Crystal record: BaPd2Sn2 (C2/m)

The starting structure is a calculated one, made by putting other elements into a structure from the Materials Project or the Crystallography Open Database and relaxing it with the learned potential PET-OMat.

The geometry is from r2SCAN (our DFT code, 500 eV cutoff) under symmetry constraints. Values from the hybrid HSE06 (our DFT code) follow a separate relaxation.

Computing times, on virtual CPUs of a shared AMD EPYC server
Method | k-points | One run
r2SCAN (our DFT code) | 8×8×8 | 2.3 min on 1 CPU
r2SCAN+SOC (our DFT code) | 8×8×8 | 2.7 min on 2 CPUs
HSE06 (our DFT code) | 7×7×7 | 82 s on 6 CPUs
HSEsol (our DFT code) | 7×7×7 | 83 s on 6 CPUs
One run is the wall time to compute the 5-atom cell from scratch, at fixed geometry with those k-points, plus any analysis of its bands, orbitals and charges, which differs between methods.

The plasma energy is the unscreened one, from the bands' slopes on the Fermi surface, which was sampled on a fine grid of its own, and not on the k-mesh. It is not the plasmon's energy, which is shifted by transitions between bands. Among metals that have been measured, Drude fits to optical data mostly come within 10% of such values for simple and noble metals. They are up to about 40% lower for transition metals and their compounds, and lower still for strongly correlated ones. The mean over directions is a root mean square. The product ρλ of resistivity and mean free path follows from the Fermi surface alone, which was sampled on a fine grid of its own, and not on the k-mesh. It assumes one mean free path λ for all electrons, and gives neither ρ nor λ by itself. The smaller it is, the less resistivity a thin film's or wire's surfaces add. As a guide to real films it is rough: among metals that have been measured, fits to resistivity against thickness match it for some, and are larger for most, at times tenfold. The mean over directions is a harmonic one. HSE06 tends to make a metal's bands too wide and its moments too large, so a GGA is often nearer to measurement.

The crystal is monoclinic (C2/m). Its primitive cell in extended XYZ format, in Å:
5
Lattice="5.8025 -2.3723 -0.0039 5.8025 2.3723 -0.0039 -1.7858 0 4.6045" pbc="T T T"
Pd 1.44 0 3.746
Pd 8.379 0 0.851
Sn 3.377 0 1.818
Sn 6.443 0 2.778
Ba 0 0 0

Property | Method and value
Formation energy (eV/atom) | r2SCAN gives −0.750, HSE06 gives −0.830
Volume per atom (Å³) | r2SCAN gives 25.35, HSE06 gives 25.32
Drude plasma energy (mean over directions), in eV | r2SCAN gives 4.32
Resistivity times mean free path, ρλ (mean over directions), in 10⁻¹⁶ Ω m² | r2SCAN gives 17.2

It has no band gap in r2SCAN. It has none in HSE06 or HSEsol either. GAM in the program VASP disagrees on the formation energy, giving −0.515 eV/atom.

At 0 K, PBEsol in our DFT code finds an imaginary vibration in a supercell of 135 atoms, which may only come from too few k-points.